Monoclinic Hg6S4SeTe from first principles

Hg6S4SeTe was built from Cd6S4SeTe (Cm; itself made from CdS by substitution) by replacing Cd by Hg.

Method
We optimised the atoms and lattice with plane-wave r2SCAN in our DFT code, keeping the symmetry. For comparison we relaxed it with PBEsol (our DFT code) and the machine-learned potential PET-OMat-S.

Computing times, on virtual CPUs of a shared AMD EPYC server
Method | k-points | One run
r2SCAN (our DFT code) | 7×5×7 | 4.3 min on 2 CPUs
r2SCAN (GPAW) | 7×5×7 | not given
PBEsol (our DFT code) | 7×5×7 | 3.9 min on 2 CPUs
r2SCAN+rVV10 (our DFT code) | 7×5×7 | 2.3 min on 2 CPUs
r2SCAN50 (VASP) | 4×3×4 | not given
HSE06 (our DFT code) | 4×3×4 | 84 s on 4 CPUs
PET-OMat-S | n/a | under 1 s on 1 CPU
One run is the wall time to compute the 12-atom cell from scratch, at fixed geometry with those k-points, plus any analysis of its bands, orbitals and charges, which differs between methods.

The formation energy's elemental references include the S8 molecule.

Structure
Monoclinic, Cm (No. 8), with a = 22.364 Å, b = 4.296 Å, c = 7.428 Å, β = 109.3°
S 2a (0.1271, 0, 0.121), 2a (0.2938, 0, 0.624), 2a (0.7939, 0, 0.136), 2a (0.9562, 0, 0.630)
Se 2a (0.4548, 0, 0.114)
Hg 2a (0.0056, 0, 0.004), 2a (0.4888, 0, 0.493), 2a (0.6726, 0, 0.019), 2a (0.1729, 0, 0.484), 2a (0.3265, 0, 0.992), 2a (0.8354, 0, 0.510)
Te 2a (0.6225, 0, 0.623)

Properties
Property | r2SCAN | PBEsol | PET-OMat-S
Formation energy (eV/atom) | −0.210 | −0.176 | −0.126
Volume per atom (Å³) | 28.05 | 27.32 | 29.18
Bulk modulus (GPa) | n/a | n/a | 43

It has no band gap in r2SCAN.

Stability
At 0 K, PET-OMat-S finds no imaginary vibration in a supercell of 24 atoms.